Relaxed structures: GeHfCSn

In GeHfCSn at 1 GPa, every Ge atom was replaced by Nb or Pb. Each began in the structure of GeHfCSn, and the atoms and the lattice relaxed at 1 GPa within its symmetry.

GeHfCSn (R3m), at 1 GPa, relaxed in PBEsol (VASP):
{"group": "R3m", "cell": {"a": 3.655, "c": 20.923}, "sites": [["C", "3a", 0, 0, 0.1267], ["Ge", "3a", 0, 0, 0.6141], ["Hf", "3a", 0, 0, 0.4864], ["Sn", "3a", 0, 0, 0.0227]]}

NbHfCSn (R3m), at 1 GPa, relaxed in PBEsol (VASP):
{"group": "R3m", "cell": {"a": 3.257, "c": 24.038}, "sites": [["C", "3a", 0, 0, 0.1182], ["Hf", "3a", 0, 0, 0.4913], ["Nb", "3a", 0, 0, 0.6094], ["Sn", "3a", 0, 0, 0.0311]]}

PbHfCSn (R3m), at 1 GPa, relaxed in PBEsol (VASP):
{"group": "R3m", "cell": {"a": 3.411, "c": 27.068}, "sites": [["C", "3a", 0, 0, 0.1247], ["Hf", "3a", 0, 0, 0.4845], ["Pb", "3a", 0, 0, 0.5985], ["Sn", "3a", 0, 0, 0.0424]]}
